Relaxed structures: BaNbO3

The amount of Ge in BaNbO3 was varied, by putting it in place of one Nb atom in cells of 70, 40 and 20 atoms. In each cell the atoms and the lattice relaxed.

BaNbO3 (Pm-3m), relaxed in WC (ABINIT):
{"group": "Pm-3m", "cell": {"a": 4.082}, "sites": [["Ba", "1a", 0, 0, 0], ["Nb", "1b", 0.5, 0.5, 0.5], ["O", "3c", 0, 0.5, 0.5]]}

BaNbO3 (Pm-3m), relaxed in HSE12s (our DFT code):
{"group": "Pm-3m", "cell": {"a": 4.066}, "sites": [["Ba", "1a", 0, 0, 0], ["Nb", "1b", 0.5, 0.5, 0.5], ["O", "3c", 0, 0.5, 0.5]]}

Ge substituting for Nb in BaNbO3 (Pm-3m), 7.14% Ge, relaxed in r2SCAN (our DFT code):
{"group": "R-3", "cell": {"a": 15.296, "c": 14.161}, "sites": [["Ba", "6c", 0, 0, 0.2465], ["Ba", "18f", 0.0471, 0.8092, 0.4164], ["Ba", "18f", 0.0474, 0.8126, 0.9176], ["Ge", "3a", 0, 0, 0], ["Nb", "3b", 0, 0, 0.5], ["Nb", "18f", 0.0473, 0.8092, 0.6663], ["Nb", "18f", 0.0478, 0.8094, 0.167], ["O", "18f", 0.001, 0.5006, 0.7502], ["O", "18f", 0.0226, 0.4046, 0.0842], ["O", "18f", 0.0228, 0.9092, 0.0795], ["O", "18f", 0.024, 0.9043, 0.5832], ["O", "18f", 0.0246, 0.4053, 0.5838], ["O", "18f", 0.0712, 0.2137, 0.7505], ["O", "18f", 0.0716, 0.2142, 0.2495]]}

Ge substituting for Nb in BaNbO3 (Pm-3m), 7.14% Ge, relaxed in PBEsol (our DFT code):
{"group": "R-3", "cell": {"a": 15.199, "c": 14.071}, "sites": [["Ba", "6c", 0, 0, 0.2471], ["Ba", "18f", 0.047, 0.8092, 0.4164], ["Ba", "18f", 0.0475, 0.8122, 0.9174], ["Ge", "3a", 0, 0, 0], ["Nb", "3b", 0, 0, 0.5], ["Nb", "18f", 0.0472, 0.8091, 0.6663], ["Nb", "18f", 0.0478, 0.8095, 0.1668], ["O", "18f", 0.0009, 0.5006, 0.7501], ["O", "18f", 0.0226, 0.4046, 0.0841], ["O", "18f", 0.0229, 0.9088, 0.0799], ["O", "18f", 0.024, 0.9043, 0.5831], ["O", "18f", 0.0246, 0.4053, 0.5838], ["O", "18f", 0.0713, 0.2137, 0.7505], ["O", "18f", 0.0715, 0.2141, 0.2496]]}

Ge substituting for Nb in BaNbO3 (Pm-3m), 7.14% Ge, relaxed in HSE06 (our DFT code):
{"group": "R-3", "cell": {"a": 15.225, "c": 14.095}, "sites": [["Ba", "6c", 0, 0, 0.2463], ["Ba", "18f", 0.047, 0.8092, 0.4164], ["Ba", "18f", 0.0474, 0.8128, 0.9176], ["Ge", "3a", 0, 0, 0], ["Nb", "3b", 0, 0, 0.5], ["Nb", "18f", 0.0471, 0.8093, 0.6663], ["Nb", "18f", 0.048, 0.8092, 0.1673], ["O", "18f", 0.0011, 0.5009, 0.7503], ["O", "18f", 0.0226, 0.4046, 0.0843], ["O", "18f", 0.0229, 0.909, 0.0796], ["O", "18f", 0.024, 0.9042, 0.5834], ["O", "18f", 0.0244, 0.4053, 0.5839], ["O", "18f", 0.0708, 0.2137, 0.7507], ["O", "18f", 0.0717, 0.2142, 0.2495]]}

Ge substituting for Nb in BaNbO3 (Pm-3m), 7.14% Ge, relaxed in HSE12s (our DFT code):
{"group": "R-3", "cell": {"a": 15.169, "c": 14.043}, "sites": [["Ba", "6c", 0, 0, 0.2463], ["Ba", "18f", 0.0471, 0.8092, 0.4164], ["Ba", "18f", 0.0474, 0.8128, 0.9176], ["Ge", "3a", 0, 0, 0], ["Nb", "3b", 0, 0, 0.5], ["Nb", "18f", 0.0472, 0.8092, 0.6663], ["Nb", "18f", 0.0479, 0.8092, 0.1672], ["O", "18f", 0.0011, 0.501, 0.7503], ["O", "18f", 0.0226, 0.4046, 0.0843], ["O", "18f", 0.0228, 0.9091, 0.0795], ["O", "18f", 0.024, 0.9042, 0.5834], ["O", "18f", 0.0244, 0.4053, 0.5839], ["O", "18f", 0.0708, 0.2137, 0.7507], ["O", "18f", 0.0717, 0.2141, 0.2495]]}

Ge substituting for Nb in BaNbO3 (Pm-3m), 12.5% Ge, relaxed in r2SCAN (our DFT code):
{"group": "Pm-3m", "cell": {"a": 8.158}, "sites": [["Ba", "8g", 0.2467, 0.2467, 0.2467], ["Ge", "1a", 0, 0, 0], ["Nb", "1b", 0.5, 0.5, 0.5], ["Nb", "3c", 0, 0.5, 0.5], ["Nb", "3d", 0, 0, 0.5], ["O", "6e", 0, 0, 0.2386], ["O", "6f", 0.2495, 0.5, 0.5], ["O", "12h", 0, 0.2478, 0.5]]}

Ge substituting for Nb in BaNbO3 (Pm-3m), 12.5% Ge, relaxed in PBEsol (our DFT code):
{"group": "Pm-3m", "cell": {"a": 8.108}, "sites": [["Ba", "8g", 0.2469, 0.2469, 0.2469], ["Ge", "1a", 0, 0, 0], ["Nb", "1b", 0.5, 0.5, 0.5], ["Nb", "3c", 0, 0.5, 0.5], ["Nb", "3d", 0, 0, 0.5], ["O", "6e", 0, 0, 0.2398], ["O", "6f", 0.2496, 0.5, 0.5], ["O", "12h", 0, 0.2481, 0.5]]}

Ge substituting for Nb in BaNbO3 (Pm-3m), 12.5% Ge, relaxed in HSE06 (our DFT code):
{"group": "Pm-3m", "cell": {"a": 8.121}, "sites": [["Ba", "8g", 0.2467, 0.2467, 0.2467], ["Ge", "1a", 0, 0, 0], ["Nb", "1b", 0.5, 0.5, 0.5], ["Nb", "3c", 0, 0.5, 0.5], ["Nb", "3d", 0, 0, 0.5], ["O", "6e", 0, 0, 0.239], ["O", "6f", 0.2494, 0.5, 0.5], ["O", "12h", 0, 0.2474, 0.5]]}

Ge substituting for Nb in BaNbO3 (Pm-3m), 12.5% Ge, relaxed in HSE12s (our DFT code):
{"group": "Pm-3m", "cell": {"a": 8.091}, "sites": [["Ba", "8g", 0.2467, 0.2467, 0.2467], ["Ge", "1a", 0, 0, 0], ["Nb", "1b", 0.5, 0.5, 0.5], ["Nb", "3c", 0, 0.5, 0.5], ["Nb", "3d", 0, 0, 0.5], ["O", "6e", 0, 0, 0.2387], ["O", "6f", 0.2494, 0.5, 0.5], ["O", "12h", 0, 0.2473, 0.5]]}

Ge substituting for Nb in BaNbO3 (Pm-3m), 25% Ge, relaxed in r2SCAN (our DFT code):
{"group": "Im-3m", "cell": {"a": 8.112}, "sites": [["Ba", "8c", 0.25, 0.25, 0.25], ["Ge", "2a", 0, 0, 0], ["Nb", "6b", 0, 0, 0.5], ["O", "12d", 0, 0.25, 0.5], ["O", "12e", 0, 0, 0.2401]]}

Ge substituting for Nb in BaNbO3 (Pm-3m), 25% Ge, relaxed in PBEsol (our DFT code):
{"group": "Im-3m", "cell": {"a": 8.066}, "sites": [["Ba", "8c", 0.25, 0.25, 0.25], ["Ge", "2a", 0, 0, 0], ["Nb", "6b", 0, 0, 0.5], ["O", "12d", 0, 0.25, 0.5], ["O", "12e", 0, 0, 0.2411]]}

Ge substituting for Nb in BaNbO3 (Pm-3m), 25% Ge, relaxed in WC (ABINIT):
{"group": "Im-3m", "cell": {"a": 8.088}, "sites": [["Ba", "8c", 0.25, 0.25, 0.25], ["Ge", "2a", 0, 0, 0], ["Nb", "6b", 0, 0, 0.5], ["O", "12d", 0, 0.25, 0.5], ["O", "12e", 0, 0, 0.2414]]}

Ge substituting for Nb in BaNbO3 (Pm-3m), 25% Ge, relaxed in SCAN (VASP):
{"group": "Im-3m", "cell": {"a": 8.145}, "sites": [["Ba", "8c", 0.25, 0.25, 0.25], ["Ge", "2a", 0, 0, 0], ["Nb", "6b", 0, 0, 0.5], ["O", "12d", 0, 0.25, 0.5], ["O", "12e", 0, 0, 0.2394]]}

Ge substituting for Nb in BaNbO3 (Pm-3m), 25% Ge, relaxed in HSE06 (our DFT code):
{"group": "Im-3m", "cell": {"a": 8.077}, "sites": [["Ba", "8c", 0.25, 0.25, 0.25], ["Ge", "2a", 0, 0, 0], ["Nb", "6b", 0, 0, 0.5], ["O", "12d", 0, 0.25, 0.5], ["O", "12e", 0, 0, 0.2405]]}

Ge substituting for Nb in BaNbO3 (Pm-3m), 25% Ge, relaxed in HSE12s (our DFT code):
{"group": "Im-3m", "cell": {"a": 8.044}, "sites": [["Ba", "8c", 0.25, 0.25, 0.25], ["Ge", "2a", 0, 0, 0], ["Nb", "6b", 0, 0, 0.5], ["O", "12d", 0, 0.25, 0.5], ["O", "12e", 0, 0, 0.2402]]}
